Relaxed structures: ZrSnS2Te2

In ZrSnS2Te2, every Zr atom was replaced by Ti or Hf. Each began in the structure of ZrSnS2Te2, and the atoms and the lattice relaxed within its symmetry.

ZrSnS2Te2 (P3m1), relaxed in r2SCAN+D3(BJ):
{"group": "P3m1", "cell": {"a": 3.867, "c": 12.658}, "sites": [["S", "1a", 0, 0, 0.494], ["S", "1b", "1/3", "2/3", 0.263], ["Sn", "1c", "2/3", "1/3", 0.1516], ["Te", "1a", 0, 0, 0.0078], ["Te", "1c", "2/3", "1/3", 0.7416], ["Zr", "1b", "1/3", "2/3", 0.592]]}

ZrSnS2Te2 (P3m1), relaxed in r2SCAN+D3(BJ)+SOC:
{"group": "P3m1", "cell": {"a": 3.864, "c": 12.685}, "sites": [["S", "1a", 0, 0, 0.4943], ["S", "1b", "1/3", "2/3", 0.2628], ["Sn", "1c", "2/3", "1/3", 0.1519], ["Te", "1a", 0, 0, 0.0071], ["Te", "1c", "2/3", "1/3", 0.7416], ["Zr", "1b", "1/3", "2/3", 0.5923]]}

TiSnS2Te2 (P3m1), relaxed in r2SCAN+D3(BJ):
{"group": "P3m1", "cell": {"a": 3.737, "c": 12.775}, "sites": [["S", "1a", 0, 0, 0.5024], ["S", "1b", "1/3", "2/3", 0.267], ["Sn", "1c", "2/3", "1/3", 0.1545], ["Te", "1a", 0, 0, 0.0044], ["Te", "1c", "2/3", "1/3", 0.7321], ["Ti", "1b", "1/3", "2/3", 0.5897]]}

TiSnS2Te2 (P3m1), relaxed in rVV10:
{"group": "P3m1", "cell": {"a": 3.776, "c": 12.93}, "sites": [["S", "1a", 0, 0, 0.5019], ["S", "1b", "1/3", "2/3", 0.2726], ["Sn", "1c", "2/3", "1/3", 0.1583], ["Te", "1a", 0, 0, 0.9971], ["Te", "1c", "2/3", "1/3", 0.7322], ["Ti", "1b", "1/3", "2/3", 0.5878]]}

TiSnS2Te2 (P3m1), relaxed in r2SCAN+D3(BJ)+SOC:
{"group": "P3m1", "cell": {"a": 3.741, "c": 12.751}, "sites": [["S", "1a", 0, 0, 0.5025], ["S", "1b", "1/3", "2/3", 0.2671], ["Sn", "1c", "2/3", "1/3", 0.1543], ["Te", "1a", 0, 0, 0.004], ["Te", "1c", "2/3", "1/3", 0.7324], ["Ti", "1b", "1/3", "2/3", 0.5897]]}

TiSnS2Te2 (P3m1), relaxed in HSE06+D3(BJ):
{"group": "P3m1", "cell": {"a": 3.696, "c": 12.098}, "sites": [["S", "1a", 0, 0, 0.5001], ["S", "1b", "1/3", "2/3", 0.2694], ["Sn", "1c", "2/3", "1/3", 0.1512], ["Te", "1a", 0, 0, 0.9962], ["Te", "1c", "2/3", "1/3", 0.7405], ["Ti", "1b", "1/3", "2/3", 0.5926]]}

HfSnS2Te2 (P3m1), relaxed in r2SCAN+D3(BJ):
{"group": "P3m1", "cell": {"a": 3.845, "c": 12.744}, "sites": [["Hf", "1b", "1/3", "2/3", 0.5931], ["S", "1a", 0, 0, 0.4957], ["S", "1b", "1/3", "2/3", 0.2627], ["Sn", "1c", "2/3", "1/3", 0.1516], ["Te", "1a", 0, 0, 0.0075], ["Te", "1c", "2/3", "1/3", 0.7394]]}

HfSnS2Te2 (P3m1), relaxed in rVV10:
{"group": "P3m1", "cell": {"a": 3.894, "c": 12.75}, "sites": [["Hf", "1b", "1/3", "2/3", 0.5911], ["S", "1a", 0, 0, 0.4939], ["S", "1b", "1/3", "2/3", 0.2683], ["Sn", "1c", "2/3", "1/3", 0.1545], ["Te", "1a", 0, 0, 0.002], ["Te", "1c", "2/3", "1/3", 0.7403]]}

HfSnS2Te2 (P3m1), relaxed in r2SCAN+D3(BJ)+SOC:
{"group": "P3m1", "cell": {"a": 3.841, "c": 12.767}, "sites": [["Hf", "1b", "1/3", "2/3", 0.5934], ["S", "1a", 0, 0, 0.496], ["S", "1b", "1/3", "2/3", 0.2626], ["Sn", "1c", "2/3", "1/3", 0.1519], ["Te", "1a", 0, 0, 0.0068], ["Te", "1c", "2/3", "1/3", 0.7394]]}

HfSnS2Te2 (P3m1), relaxed in HSE06+D3(BJ):
{"group": "P3m1", "cell": {"a": 3.804, "c": 12.094}, "sites": [["Hf", "1b", "1/3", "2/3", 0.5953], ["S", "1a", 0, 0, 0.4915], ["S", "1b", "1/3", "2/3", 0.265], ["Sn", "1c", "2/3", "1/3", 0.1493], ["Te", "1a", 0, 0, 0.9998], ["Te", "1c", "2/3", "1/3", 0.7492]]}

TiSnS2Te2 (P3m1), held on the lattice of ZrSnS2Te2, relaxed in r2SCAN+D3(BJ):
{"group": "P3m1", "cell": {"a": 3.867, "c": 12.659}, "sites": [["S", "1a", 0, 0, 0.5055], ["S", "1b", "1/3", "2/3", 0.2656], ["Sn", "1c", "2/3", "1/3", 0.154], ["Te", "1a", 0, 0, 0.0093], ["Te", "1c", "2/3", "1/3", 0.7283], ["Ti", "1b", "1/3", "2/3", 0.5873]]}

TiSnS2Te2 (P3m1), held on the lattice of ZrSnS2Te2, relaxed in rVV10:
{"group": "P3m1", "cell": {"a": 3.913, "c": 12.683}, "sites": [["S", "1a", 0, 0, 0.5046], ["S", "1b", "1/3", "2/3", 0.2709], ["Sn", "1c", "2/3", "1/3", 0.1565], ["Te", "1a", 0, 0, 0.0026], ["Te", "1c", "2/3", "1/3", 0.7299], ["Ti", "1b", "1/3", "2/3", 0.5854]]}

TiSnS2Te2 (P3m1), held on the lattice of ZrSnS2Te2, relaxed in r2SCAN+D3(BJ)+SOC:
{"group": "P3m1", "cell": {"a": 3.864, "c": 12.684}, "sites": [["S", "1a", 0, 0, 0.5058], ["S", "1b", "1/3", "2/3", 0.2654], ["Sn", "1c", "2/3", "1/3", 0.1542], ["Te", "1a", 0, 0, 0.0085], ["Te", "1c", "2/3", "1/3", 0.7285], ["Ti", "1b", "1/3", "2/3", 0.5876]]}

TiSnS2Te2 (P3m1), held on the lattice of ZrSnS2Te2, relaxed in HSE06+D3(BJ):
{"group": "P3m1", "cell": {"a": 3.816, "c": 12.012}, "sites": [["S", "1a", 0, 0, 0.5035], ["S", "1b", "1/3", "2/3", 0.2674], ["Sn", "1c", "2/3", "1/3", 0.1508], ["Te", "1a", 0, 0, 0.0001], ["Te", "1c", "2/3", "1/3", 0.7372], ["Ti", "1b", "1/3", "2/3", 0.5909]]}
